Relaxed structures: RhAs

Films of RhAs with (100) faces were cut to different thicknesses. Each has the bulk's composition, and bare surfaces. The in-plane lattice was held at the bulk's, and all atoms relaxed.

The (100) surface of RhAs (Pnma), 5.6 Å film, relaxed in r2SCAN (VASP):
8
Lattice="3.6126 0 0 0 6.0949 0 0 0 17.9869" pbc="T T F"
As 2.709 3.538 6.5
Rh 0.903 4.743 7.528
Rh 2.709 1.359 7.639
As 0.903 2.55 8.668
As 2.709 5.597 9.319
Rh 0.903 4.406 10.348
Rh 2.709 1.696 10.459
As 0.903 0.491 11.487

The (100) surface of RhAs (Pnma), 5.6 Å film, relaxed in PBEsol (Quantum ESPRESSO):
8
Lattice="3.6085 0 0 0 6.0567 0 0 0 17.9869" pbc="T T F"
As 2.706 3.523 6.553
Rh 2.706 1.309 7.63
Rh 0.902 4.76 7.559
As 0.902 2.521 8.667
As 2.706 5.549 9.319
Rh 2.706 1.732 10.428
Rh 0.902 4.337 10.357
As 0.902 0.495 11.433

The (100) surface of RhAs (Pnma), 8.4 Å film, relaxed in r2SCAN (VASP):
12
Lattice="3.6126 0 0 0 6.0949 0 0 0 20.7971" pbc="T T F"
As 2.709 3.516 6.499
Rh 2.709 1.324 7.639
Rh 0.903 4.73 7.558
As 0.903 2.523 8.622
As 2.709 5.583 9.261
Rh 2.709 1.823 10.446
Rh 0.903 4.272 10.351
As 0.903 0.512 11.536
As 2.709 3.572 12.175
Rh 2.709 1.365 13.239
Rh 0.903 4.771 13.158
As 0.903 2.579 14.298

The (100) surface of RhAs (Pnma), 8.4 Å film, relaxed in PBEsol (Quantum ESPRESSO):
12
Lattice="3.6085 0 0 0 6.0567 0 0 0 20.7971" pbc="T T F"
As 2.706 3.541 6.571
Rh 2.706 1.303 7.631
Rh 0.902 4.789 7.618
As 0.902 2.514 8.62
As 2.706 5.555 9.291
Rh 2.706 1.839 10.411
Rh 0.902 4.218 10.386
As 0.902 0.502 11.506
As 2.706 3.543 12.177
Rh 2.706 1.268 13.179
Rh 0.902 4.754 13.166
As 0.902 2.516 14.227

The (100) surface of RhAs (Pnma), 11.2 Å film, relaxed in r2SCAN (VASP):
16
Lattice="3.6126 0 0 0 6.0949 0 0 0 23.6073" pbc="T T F"
As 2.709 3.514 6.487
Rh 0.903 4.747 7.548
Rh 2.709 1.342 7.657
As 0.903 2.555 8.629
As 2.709 5.562 9.199
Rh 2.709 1.852 10.445
Rh 0.903 4.283 10.403
As 0.903 0.524 11.46
As 2.709 3.571 12.148
Rh 2.709 1.235 13.204
Rh 0.903 4.899 13.163
As 0.903 2.515 14.408
As 2.709 5.602 14.978
Rh 0.903 4.39 15.95
Rh 2.709 1.7 16.06
As 0.903 0.467 17.121

The (100) surface of RhAs (Pnma), 11.2 Å film, relaxed in PBEsol (Quantum ESPRESSO):
16
Lattice="3.6085 0 0 0 6.0567 0 0 0 23.6073" pbc="T T F"
As 2.706 3.534 6.574
Rh 0.902 4.799 7.621
Rh 2.706 1.304 7.651
As 0.902 2.529 8.634
As 2.706 5.523 9.254
Rh 2.706 1.836 10.424
Rh 0.902 4.197 10.445
As 0.902 0.505 11.451
As 2.706 3.533 12.156
Rh 2.706 1.168 13.163
Rh 0.902 4.864 13.184
As 0.902 2.495 14.354
As 2.706 5.558 14.974
Rh 2.706 1.771 15.987
Rh 0.902 4.332 15.956
As 0.902 0.505 17.033

The (100) surface of RhAs (Pnma), 14.1 Å film, relaxed in r2SCAN (VASP):
20
Lattice="3.6126 0 0 0 6.0949 0 0 0 26.4176" pbc="T T F"
As 2.709 3.486 6.454
Rh 0.903 4.749 7.498
Rh 2.709 1.333 7.666
As 0.903 2.56 8.604
As 2.709 5.517 9.152
Rh 0.903 4.226 10.432
Rh 2.709 1.812 10.469
As 0.903 0.478 11.442
As 2.709 3.574 12.1
Rh 2.709 1.208 13.209
Rh 0.903 4.887 13.209
As 0.903 2.52 14.318
As 2.709 5.617 14.975
Rh 0.903 4.283 15.948
Rh 2.709 1.869 15.986
As 0.903 0.577 17.265
As 2.709 3.534 17.814
Rh 0.903 4.761 18.751
Rh 2.709 1.346 18.92
As 0.903 2.609 19.963

The (100) surface of RhAs (Pnma), 14.1 Å film, relaxed in PBEsol (Quantum ESPRESSO):
20
Lattice="3.6085 0 0 0 6.0567 0 0 0 26.4176" pbc="T T F"
As 2.706 3.528 6.561
Rh 0.902 4.811 7.603
Rh 2.706 1.309 7.664
As 0.902 2.541 8.625
As 2.706 5.507 9.233
Rh 2.706 1.82 10.453
Rh 0.902 4.169 10.47
As 0.902 0.486 11.448
As 2.706 3.554 12.129
Rh 2.706 1.178 13.186
Rh 0.902 4.878 13.231
As 0.902 2.502 14.289
As 2.706 5.571 14.969
Rh 2.706 1.887 15.947
Rh 0.902 4.237 15.965
As 0.902 0.55 17.185
As 2.706 3.515 17.793
Rh 2.706 1.246 18.815
Rh 0.902 4.748 18.754
As 0.902 2.528 19.856
